Relaxed structures: Ga4As3Bi

Hydrostatic pressure was applied to Ga4As3Bi. The atoms and the lattice relaxed at each pressure.

Ga4As3Bi (Pmm2), at 2 GPa, relaxed in PBEsol (VASP):
{"group": "Pmm2", "cell": {"a": 4.069, "b": 8.159, "c": 5.769}, "sites": [["As", "1b", 0, 0.5, 0.2505], ["As", "2h", 0.5, 0.2612, 0.7494], ["Bi", "1a", 0, 0, 0.2482], ["Ga", "1c", 0.5, 0, 0.5388], ["Ga", "1d", 0.5, 0.5, 0.4883], ["Ga", "2g", 0, 0.2689, 0.9877]]}

Ga4As3Bi (Pmm2), at 4 GPa, relaxed in PBEsol (VASP):
{"group": "Pmm2", "cell": {"a": 4.033, "b": 8.086, "c": 5.716}, "sites": [["As", "1b", 0, 0.5, 0.2509], ["As", "2h", 0.5, 0.2614, 0.7494], ["Bi", "1a", 0, 0, 0.248], ["Ga", "1c", 0.5, 0, 0.5395], ["Ga", "1d", 0.5, 0.5, 0.488], ["Ga", "2g", 0, 0.269, 0.9875]]}

Ga4As3Bi (Pmm2), at 6 GPa, relaxed in PBEsol (VASP):
{"group": "Pmm2", "cell": {"a": 4.001, "b": 8.021, "c": 5.67}, "sites": [["As", "1b", 0, 0.5, 0.2512], ["As", "2h", 0.5, 0.2616, 0.7493], ["Bi", "1a", 0, 0, 0.2478], ["Ga", "1c", 0.5, 0, 0.5401], ["Ga", "1d", 0.5, 0.5, 0.4877], ["Ga", "2g", 0, 0.2691, 0.9873]]}

Ga4As3Bi (Pmm2), at 8 GPa, relaxed in PBEsol (VASP):
{"group": "Pmm2", "cell": {"a": 3.971, "b": 7.963, "c": 5.628}, "sites": [["As", "1b", 0, 0.5, 0.2515], ["As", "2h", 0.5, 0.2618, 0.7492], ["Bi", "1a", 0, 0, 0.2476], ["Ga", "1c", 0.5, 0, 0.5408], ["Ga", "1d", 0.5, 0.5, 0.4874], ["Ga", "2g", 0, 0.2692, 0.9871]]}
